Relaxed structures: SrPtH4

Films of SrPtH4 with (001) faces were cut to different thicknesses. Each has the bulk's composition, and bare surfaces. Indices refer to the conventional cell of the ordered crystal (Immm). The in-plane lattice was held at the bulk's, and all atoms relaxed.

SrPtH4 (Immm), relaxed in vdW-DF3-opt1 (Quantum ESPRESSO):
{"group": "Immm", "cell": {"a": 4.183, "b": 4.864, "c": 6.983}, "sites": [["H", "8l", 0, 0.2448, 0.3366], ["Pt", "2c", 0, 0, 0.5], ["Sr", "2a", 0, 0, 0]]}

The (001) surface of SrPtH4 (Immm), 3.5 Å film, relaxed in HSE06 (VASP):
6
Lattice="4.239 0 0 0 4.9617 0 0 0 15.2772" pbc="T T F"
H 0 1.156 6.464
H 0 3.805 6.464
Pt 0 0 7.639
Sr 2.119 2.481 7.639
H 0 1.156 8.813
H 0 3.805 8.813

The (001) surface of SrPtH4 (Immm), 3.5 Å film, relaxed in PBEsol (VASP):
6
Lattice="4.1812 0 0 0 4.8645 0 0 0 15.2772" pbc="T T F"
H 0 1.154 6.457
H 0 3.711 6.457
Pt 0 0 7.639
Sr 2.091 2.432 7.639
H 0 1.154 8.82
H 0 3.711 8.82

The (001) surface of SrPtH4 (Immm), 3.5 Å film, relaxed in r2SCAN (VASP):
6
Lattice="4.2401 0 0 0 4.9333 0 0 0 15.2772" pbc="T T F"
H 0 1.153 6.462
H 0 3.78 6.462
Pt 0 0 7.639
Sr 2.12 2.467 7.639
H 0 1.153 8.815
H 0 3.78 8.815

The (001) surface of SrPtH4 (Immm), 3.5 Å film, relaxed in vdW-DF3-opt1 (Quantum ESPRESSO):
6
Lattice="4.1825 0 0 0 4.8651 0 0 0 15.2772" pbc="T T F"
H 0 1.16 6.456
H 0 3.705 6.456
Pt 0 0 7.639
Sr 2.091 2.433 7.639
H 0 1.16 8.821
H 0 3.705 8.821

The (001) surface of SrPtH4 (Immm), 7.0 Å film, relaxed in HSE06 (VASP):
12
Lattice="4.239 0 0 0 4.9617 0 0 0 18.7696" pbc="T T F"
H 0 1.133 6.4
H 0 3.829 6.4
Pt 0 0 7.576
Sr 2.119 2.481 7.743
H 0 1.203 8.709
H 0 3.759 8.709
H 2.119 1.278 10.061
H 2.119 3.684 10.061
Sr 0 0 11.027
Pt 2.119 2.481 11.193
H 2.119 1.348 12.37
H 2.119 3.614 12.37

The (001) surface of SrPtH4 (Immm), 7.0 Å film, relaxed in PBEsol (VASP):
12
Lattice="4.1812 0 0 0 4.8645 0 0 0 18.7696" pbc="T T F"
H 0 1.133 6.43
H 0 3.731 6.43
Pt 0 0 7.615
Sr 2.091 2.432 7.753
H 0 1.21 8.747
H 0 3.655 8.747
H 2.091 1.222 10.023
H 2.091 3.642 10.023
Sr 0 0 11.017
Pt 2.091 2.432 11.155
H 2.091 1.299 12.339
H 2.091 3.565 12.339

The (001) surface of SrPtH4 (Immm), 7.0 Å film, relaxed in r2SCAN (VASP):
12
Lattice="4.2401 0 0 0 4.9333 0 0 0 18.7696" pbc="T T F"
H 0 1.132 6.4
H 0 3.802 6.4
Pt 0 0 7.579
Sr 2.12 2.467 7.742
H 0 1.201 8.712
H 0 3.732 8.712
H 2.12 1.266 10.058
H 2.12 3.668 10.058
Sr 0 0 11.027
Pt 2.12 2.467 11.191
H 2.12 1.335 12.369
H 2.12 3.599 12.369

The (001) surface of SrPtH4 (Immm), 7.0 Å film, relaxed in vdW-DF3-opt1 (Quantum ESPRESSO):
12
Lattice="4.1825 0 0 0 4.8651 0 0 0 18.7696" pbc="T T F"
H 0 1.139 6.426
H 0 3.726 6.426
Pt 0 0 7.61
Sr 2.091 2.433 7.757
H 0 1.211 8.746
H 0 3.654 8.746
H 2.091 1.221 10.023
H 2.091 3.644 10.023
Sr 0 0 11.013
Pt 2.091 2.433 11.16
H 2.091 1.293 12.344
H 2.091 3.572 12.344

The (001) surface of SrPtH4 (Immm), 10.5 Å film, relaxed in HSE06 (VASP):
18
Lattice="4.239 0 0 0 4.9617 0 0 0 22.2619" pbc="T T F"
H 0 1.138 6.389
H 0 3.824 6.389
Pt 0 0 7.565
Sr 2.119 2.481 7.681
H 0 1.193 8.705
H 0 3.769 8.705
H 2.119 1.294 10.003
H 2.119 3.668 10.003
Sr 0 0 11.131
Pt 2.119 2.481 11.131
H 2.119 1.294 12.259
H 2.119 3.668 12.259
H 0 1.193 13.557
H 0 3.769 13.557
Sr 2.119 2.481 14.581
Pt 0 0 14.697
H 0 1.138 15.873
H 0 3.824 15.873

The (001) surface of SrPtH4 (Immm), 10.5 Å film, relaxed in PBEsol (VASP):
18
Lattice="4.1812 0 0 0 4.8645 0 0 0 22.2619" pbc="T T F"
H 0 1.137 6.442
H 0 3.728 6.442
Pt 0 0 7.626
Sr 2.091 2.432 7.726
H 0 1.2 8.766
H 0 3.665 8.766
H 2.091 1.237 10
H 2.091 3.627 10
Sr 0 0 11.131
Pt 2.091 2.432 11.131
H 2.091 1.237 12.262
H 2.091 3.627 12.262
H 0 1.2 13.496
H 0 3.665 13.496
Sr 2.091 2.432 14.535
Pt 0 0 14.636
H 0 1.137 15.82
H 0 3.728 15.82

The (001) surface of SrPtH4 (Immm), 10.5 Å film, relaxed in r2SCAN (VASP):
18
Lattice="4.2401 0 0 0 4.9333 0 0 0 22.2619" pbc="T T F"
H 0 1.136 6.392
H 0 3.797 6.392
Pt 0 0 7.571
Sr 2.12 2.467 7.685
H 0 1.191 8.711
H 0 3.742 8.711
H 2.12 1.28 10.002
H 2.12 3.654 10.002
Sr 0 0 11.131
Pt 2.12 2.467 11.131
H 2.12 1.28 12.26
H 2.12 3.654 12.26
H 0 1.191 13.55
H 0 3.742 13.55
Sr 2.12 2.467 14.577
Pt 0 0 14.691
H 0 1.136 15.87
H 0 3.797 15.87

The (001) surface of SrPtH4 (Immm), 10.5 Å film, relaxed in vdW-DF3-opt1 (Quantum ESPRESSO):
18
Lattice="4.1825 0 0 0 4.8651 0 0 0 22.2619" pbc="T T F"
H 0 1.143 6.436
H 0 3.722 6.436
Pt 0 0 7.62
Sr 2.091 2.433 7.725
H 0 1.201 8.765
H 0 3.664 8.765
H 2.091 1.235 9.998
H 2.091 3.63 9.998
Sr 0 0 11.131
Pt 2.091 2.433 11.131
H 2.091 1.235 12.264
H 2.091 3.63 12.264
H 0 1.201 13.497
H 0 3.664 13.497
Sr 2.091 2.433 14.537
Pt 0 0 14.642
H 0 1.143 15.826
H 0 3.722 15.826

The (001) surface of SrPtH4 (Immm), 14.0 Å film, relaxed in HSE06 (VASP):
24
Lattice="4.239 0 0 0 4.9617 0 0 0 25.7543" pbc="T T F"
H 0 1.137 6.358
H 0 3.825 6.358
Pt 0 0 7.533
Sr 2.119 2.481 7.661
H 0 1.195 8.672
H 0 3.767 8.672
H 2.119 1.292 9.984
H 2.119 3.67 9.984
Sr 0 0 11.075
Pt 2.119 2.481 11.115
H 2.119 1.305 12.251
H 2.119 3.657 12.251
H 0 1.176 13.503
H 0 3.786 13.503
Pt 0 0 14.64
Sr 2.119 2.481 14.679
H 0 1.189 15.77
H 0 3.773 15.77
H 2.119 1.286 17.083
H 2.119 3.676 17.083
Sr 0 0 18.093
Pt 2.119 2.481 18.221
H 2.119 1.344 19.397
H 2.119 3.618 19.397

The (001) surface of SrPtH4 (Immm), 14.0 Å film, relaxed in PBEsol (VASP):
24
Lattice="4.1812 0 0 0 4.8645 0 0 0 25.7543" pbc="T T F"
H 0 1.136 6.435
H 0 3.729 6.435
Pt 0 0 7.62
Sr 2.091 2.432 7.729
H 0 1.202 8.758
H 0 3.662 8.758
H 2.091 1.235 10.005
H 2.091 3.629 10.005
Sr 0 0 11.106
Pt 2.091 2.432 11.137
H 2.091 1.248 12.277
H 2.091 3.616 12.277
H 0 1.184 13.477
H 0 3.681 13.477
Pt 0 0 14.618
Sr 2.091 2.432 14.648
H 0 1.197 15.75
H 0 3.668 15.75
H 2.091 1.23 16.996
H 2.091 3.634 16.996
Sr 0 0 18.026
Pt 2.091 2.432 18.135
H 2.091 1.296 19.319
H 2.091 3.568 19.319

The (001) surface of SrPtH4 (Immm), 14.0 Å film, relaxed in r2SCAN (VASP):
24
Lattice="4.2401 0 0 0 4.9333 0 0 0 25.7543" pbc="T T F"
H 0 1.135 6.356
H 0 3.798 6.356
Pt 0 0 7.534
Sr 2.12 2.467 7.662
H 0 1.193 8.674
H 0 3.741 8.674
H 2.12 1.279 9.985
H 2.12 3.655 9.985
Sr 0 0 11.077
Pt 2.12 2.467 11.117
H 2.12 1.291 12.255
H 2.12 3.642 12.255
H 0 1.175 13.499
H 0 3.758 13.499
Pt 0 0 14.637
Sr 2.12 2.467 14.677
H 0 1.188 15.769
H 0 3.745 15.769
H 2.12 1.274 17.08
H 2.12 3.659 17.08
Sr 0 0 18.093
Pt 2.12 2.467 18.22
H 2.12 1.332 19.399
H 2.12 3.602 19.399

The (001) surface of SrPtH4 (Immm), 14.0 Å film, relaxed in vdW-DF3-opt1 (Quantum ESPRESSO):
24
Lattice="4.1825 0 0 0 4.8651 0 0 0 25.7543" pbc="T T F"
H 0 1.142 6.425
H 0 3.723 6.425
Pt 0 0 7.609
Sr 2.091 2.433 7.727
H 0 1.203 8.753
H 0 3.662 8.753
H 2.091 1.234 10.003
H 2.091 3.631 10.003
Sr 0 0 11.103
Pt 2.091 2.433 11.138
H 2.091 1.247 12.281
H 2.091 3.619 12.281
H 0 1.186 13.474
H 0 3.679 13.474
Pt 0 0 14.616
Sr 2.091 2.433 14.651
H 0 1.199 15.752
H 0 3.667 15.752
H 2.091 1.23 17.001
H 2.091 3.635 17.001
Sr 0 0 18.027
Pt 2.091 2.433 18.145
H 2.091 1.29 19.329
H 2.091 3.575 19.329
